Crystal record: CdHgCl4 (P-4m2)

This crystal was modelled from CdHgI4 (P-4m2; itself made from HgI2 by substitution) by replacing I by Cl.

Method
Structure relaxed by PBE+D3(BJ) in the program VASP. Also run on that structure: G0W0@PBEsol (VASP). Relaxed separately: the machine-learned potential PET-OMat-S+D3(BJ).

The cell's proportions changed by 53% as it relaxed. A machine-learned potential finds that this structure, once disturbed, distorts and gains at least 31 meV per atom. The G0W0@PBEsol gap is rough, as its k-mesh is coarse. Spin-orbit coupling is left out of the properties listed below, though the crystal holds Hg.

Properties
Property | Method and value
Band gap (eV) | PBE+D3(BJ) gives 1.89, G0W0@PBEsol gives 3.33
Formation energy (eV/atom) | PBE+D3(BJ) gives −0.875, PET-OMat-S+D3(BJ) gives −1.039
Volume per atom (Å³) | PBE+D3(BJ) gives 26.29, PET-OMat-S+D3(BJ) gives 26.28
Harmonic-mean electron mass (m_e) | PBE+D3(BJ) gives 0.303
Mean electronic permittivity | PBE+D3(BJ) gives 4.17

In PBE+D3(BJ) the gap is direct; the valence edge is mainly Cl p; the conduction edge is mainly Hg s and Cl p.

Stability
At 0 K, PBE+D3(BJ) finds it unstable against strain.

Structure
The crystal is tetragonal (P-4m2). Its primitive cell in extended XYZ format, in Å:
6
Lattice="4.4019 0 0 0 4.4019 0 0 0 8.1422" pbc="T T T"
Cd 2.201 2.201 0
Cl 2.201 0 1.23
Cl 2.201 0 5.364
Cl 0 2.201 2.779
Cl 0 2.201 6.912
Hg 0 0 4.071

Computing times, on virtual CPUs of a shared server
Method | k-points | One run
PBE+D3(BJ) (VASP) | 7×7×3 | not given
r2SCAN+D3(BJ) (GPAW) | 7×7×3 | 2.4 min on 2 CPUs
r2SCANh (VASP) | 4×4×2 | not given
G0W0@PBEsol (VASP) | 3×3×1 | not given
PET-OMat-S+D3(BJ) | n/a | under 1 s on 1 CPU
One run is the wall time to compute the 6-atom cell from scratch, at fixed geometry with those k-points, plus any analysis of its bands, orbitals and charges, which differs between methods.